Relaxed structures: Rb2NiF4

One point defect at a time was put into Rb2NiF4: Ni vacancy; Rb vacancy. The perfect cell has 28 atoms. Its lattice was held, and the atoms relaxed.

Rb2NiF4 (I4/mmm), spin-polarized, relaxed in PBEsol:
{"group": "I4/mmm", "cell": {"a": 4.061, "c": 13.598}, "sites": [["F", "4c", 0, 0.5, 0], ["F", "4e", 0, 0, 0.1458], ["Ni", "2a", 0, 0, 0], ["Rb", "4e", 0, 0, 0.3546]]}

A neutral Ni vacancy in Rb2NiF4 (I4/mmm), 28-atom cell, spin-polarized, relaxed in PBEsol:
{"group": "C2/m", "cell": {"a": 11.487, "b": 11.487, "c": 7.381, "beta": 112.9}, "sites": [["F", "4i", 0.0688, 0.5, 0.282], ["F", "4i", 0.0962, 0, 0.3566], ["F", "8j", 0.1204, 0.3783, 0.9988], ["F", "8j", 0.1394, 0.1424, 0.0057], ["F", "8j", 0.1802, 0.2498, 0.7285], ["Ni", "2b", 0, 0.5, 0], ["Ni", "4e", 0.25, 0.25, 0], ["Rb", "4i", 0.1663, 0, 0.7305], ["Rb", "4i", 0.187, 0.5, 0.7049], ["Rb", "8j", 0.0726, 0.2369, 0.2891]]}

A neutral Ni vacancy in Rb2NiF4 (I4/mmm), 28-atom cell, spin-polarized, relaxed in r2SCAN:
{"group": "C2/m", "cell": {"a": 11.527, "b": 11.527, "c": 7.428, "beta": 112.83}, "sites": [["F", "4i", 0.0704, 0.5, 0.2867], ["F", "4i", 0.0944, 0, 0.3534], ["F", "8j", 0.1241, 0.3744, 0.9981], ["F", "8j", 0.1403, 0.1431, 0.0056], ["F", "8j", 0.1806, 0.2493, 0.729], ["Ni", "2b", 0, 0.5, 0], ["Ni", "4e", 0.25, 0.25, 0], ["Rb", "4i", 0.167, 0, 0.7286], ["Rb", "4i", 0.1851, 0.5, 0.7023], ["Rb", "8j", 0.0734, 0.2384, 0.2921]]}

A neutral Rb vacancy in Rb2NiF4 (I4/mmm), 28-atom cell, spin-polarized, relaxed in PBEsol:
27
Lattice="2.0306 -2.0306 6.799 0 8.1226 0 -8.1226 0 0" pbc="T T T"
F -6.093 -0.005 0.044
F -2.03 0.036 0.028
F -4.056 2.032 0.044
F -0.008 2.027 0
F -6.088 4.069 0
F -4.098 6.092 0.028
Ni -4.045 8.106 0.004
F -0.014 4.076 1.835
F -4.05 -0.011 1.947
F -0.012 -0.011 1.927
F -4.05 4.073 1.927
Rb -6.136 2.074 2.029
Rb -1.989 2.076 2.044
Rb -6.137 6.05 2.044
Rb -1.998 6.06 1.958
Rb -4.05 -0.011 4.815
Rb -0.013 -0.023 4.811
F -6.016 1.955 4.825
Rb -4.038 4.074 4.811
F -2.1 1.956 4.862
F -6.018 6.161 4.862
F -2.098 6.159 4.887
Ni 2.01 2.051 6.729
Ni -2.014 2.048 6.775
F -0.006 1.998 6.776
F -6.059 4.067 6.776
Ni 2.013 6.076 6.775

A neutral Rb vacancy in Rb2NiF4 (I4/mmm), 28-atom cell, spin-polarized, relaxed in r2SCAN:
27
Lattice="2.0377 -2.0377 6.8461 0 8.1508 0 -8.1508 0 0" pbc="T T T"
F -6.114 -0.004 0.04
F -2.038 0.038 0.031
F -4.071 2.039 0.04
F -4.113 6.113 0.031
Ni -4.058 8.133 0.001
F -0.011 4.087 1.843
F -0.01 -0.009 1.935
F -4.066 4.085 1.935
F -4.067 -0.008 1.955
Rb -2.006 6.081 1.998
Rb -6.155 2.079 2.052
Rb -1.998 2.08 2.071
Rb -6.156 6.073 2.071
Rb -4.065 -0.011 4.833
Rb -0.012 -0.021 4.826
Rb -4.054 4.088 4.826
F -6.041 1.965 4.868
F -2.105 1.966 4.899
F -6.041 6.18 4.899
F -2.103 6.178 4.922
F 2.03 0.001 6.843
F -4.076 2.045 6.843
F -0.001 2.004 6.827
Ni -2.02 2.056 6.82
Ni 2.016 2.06 6.778
F -6.079 4.077 6.827
Ni 2.019 6.096 6.82
